Relaxed structures: TeO2

In TeO2, every Te atom was replaced by S or Se. Each began in the structure of TeO2, and the atoms and the lattice relaxed within its symmetry.

SO2 (Ama2), unstable to distortion according to a learned potential, relaxed in PBEsol (Quantum ESPRESSO):
{"group": "Ama2", "cell": {"a": 4.815, "b": 7.821, "c": 4.685}, "sites": [["O", "4a", 0, 0, 0.2142], ["O", "4b", 0.25, 0.2299, 0.7122], ["S", "4b", 0.25, 0.3878, 0.5507]]}

SeO2 (Ama2), relaxed in PBEsol (Quantum ESPRESSO):
{"group": "Ama2", "cell": {"a": 5.097, "b": 7.359, "c": 4.714}, "sites": [["O", "4a", 0, 0, 0.2002], ["O", "4b", 0.25, 0.1984, 0.7527], ["Se", "4b", 0.25, 0.3655, 0.5242]]}
